Relaxed structures: Hf3Si3N8

A uniaxial stress strained Hf3Si3N8 along [0001]. Positive strain is tensile. Indices refer to the conventional cell of the ordered crystal (R3). The atoms and the rest of the lattice relaxed, so that the only stress is the imposed one.

Hf3Si3N8 (R3), +0.75% uniaxial strain along [0001], relaxed in PBE (VASP):
{"group": "R3", "cell": {"a": 9.229, "c": 6.764}, "sites": [["Hf", "9b", 0.2048, 0.4262, 0.1049], ["N", "3a", 0, 0, 0.5011], ["N", "3a", 0, 0, 0.9205], ["N", "9b", 0.0019, 0.4588, 0.0599], ["N", "9b", 0.1124, 0.7509, 0.802], ["Si", "9b", 0.1702, 0.7213, 0.5593]]}

Hf3Si3N8 (R3), +1.5% uniaxial strain along [0001], relaxed in PBE (VASP):
{"group": "R3", "cell": {"a": 9.21, "c": 6.814}, "sites": [["Hf", "9b", 0.2048, 0.4258, 0.1056], ["N", "3a", 0, 0, 0.502], ["N", "3a", 0, 0, 0.9191], ["N", "9b", 0.0016, 0.4588, 0.0599], ["N", "9b", 0.1128, 0.7502, 0.8018], ["Si", "9b", 0.1699, 0.7212, 0.559]]}

Hf3Si3N8 (R3), +2.25% uniaxial strain along [0001], relaxed in PBE (VASP):
{"group": "R3", "cell": {"a": 9.19, "c": 6.864}, "sites": [["Hf", "9b", 0.2048, 0.4253, 0.1063], ["N", "3a", 0, 0, 0.5034], ["N", "3a", 0, 0, 0.9178], ["N", "9b", 0.0015, 0.4588, 0.0597], ["N", "9b", 0.1131, 0.7496, 0.8015], ["Si", "9b", 0.1697, 0.7211, 0.5587]]}

Hf3Si3N8 (R3), +2.25% uniaxial strain along [0001], other dimensions held, relaxed in PBE (VASP):
{"group": "R3", "cell": {"a": 9.25, "c": 6.864}, "sites": [["Hf", "9b", 0.2026, 0.4256, 0.1058], ["N", "3a", 0, 0, 0.4968], ["N", "3a", 0, 0, 0.9173], ["N", "9b", 0.1124, 0.7486, 0.8026], ["N", "9b", 0.1243, 0.3339, 0.3941], ["Si", "9b", 0.1691, 0.7204, 0.5595]]}
